Computed properties of Ti3V2C5 (C2/m)

The starting structure is that of TiC (Fm-3m), with 2/5 of the Ti replaced by V in one ordered arrangement.

Method
We optimised the atoms and lattice with plane-wave r2SCAN in our DFT code, keeping the symmetry. We then ran the hybrid HSE06 (our DFT code) on the result. For comparison we relaxed it with PBEsol (our DFT code) and the machine-learned potential PET-OMAD-S.

Computing times, on virtual CPUs of a shared AMD EPYC server
Method | k-points | One run
r2SCAN (our DFT code) | 8×8×8 | 73 s on 1 CPU
r2SCAN (VASP) | 8×8×8 | not given
PBEsol (our DFT code) | 8×8×8 | 45 s on 1 CPU
r2SCAN+rVV10 (our DFT code) | 8×8×8 | 49 s on 1 CPU
v2-sregTM (VASP) | 8×8×8 | not given
HSE06 (our DFT code) | 8×8×8 | 80 s on 6 CPUs
PET-OMAD-S | n/a | under 1 s on 1 CPU
One run is the wall time to compute the 10-atom cell from scratch, at fixed geometry with those k-points, plus any analysis of its bands, orbitals and charges, which differs between methods.

The formation energy's elemental references include diamond-cubic C. HSE06 tends to make a metal's bands too wide and its moments too large, so a GGA is often nearer to measurement. The density of states is a broadened average over interpolated bands, and can be 20% or more from the value at the Fermi level itself.

Structure
Monoclinic, C2/m (No. 12), with a = 9.504 Å, b = 4.249 Å, c = 6.717 Å, β = 135.0°
C 4i (0.103, 0, 0.304), 4i (0.696, 0, 0.099), 2d (0, 1/2, 1/2)
Ti 4i (0.198, 0, 0.097), 2c (0, 0, 1/2)
V 4i (0.601, 0, 0.302)

Properties
Property | r2SCAN | HSE06 | PBEsol | PET-OMAD-S
Formation energy (eV/atom) | −0.864 | n/a | −0.774 | −0.788
Volume per atom (Å³) | 9.60 | n/a | 9.38 | 9.38
Bulk modulus (GPa) | n/a | n/a | 292 | 243
Density of states at E_F (states/eV per atom) | 0.33 | 0.25 | 0.34 | n/a
Shear modulus (GPa) | n/a | n/a | 211 | 160
Debye temperature from elasticity (K) | n/a | n/a | 974 | 851
Highest phonon at Γ (cm⁻¹) | n/a | n/a | 688 | 679

It has no band gap in r2SCAN, and the states at the Fermi level are mainly V d and Ti d. It has none in HSE06 either.

Stability
At 0 K, PBEsol finds no imaginary vibration at the zone centre.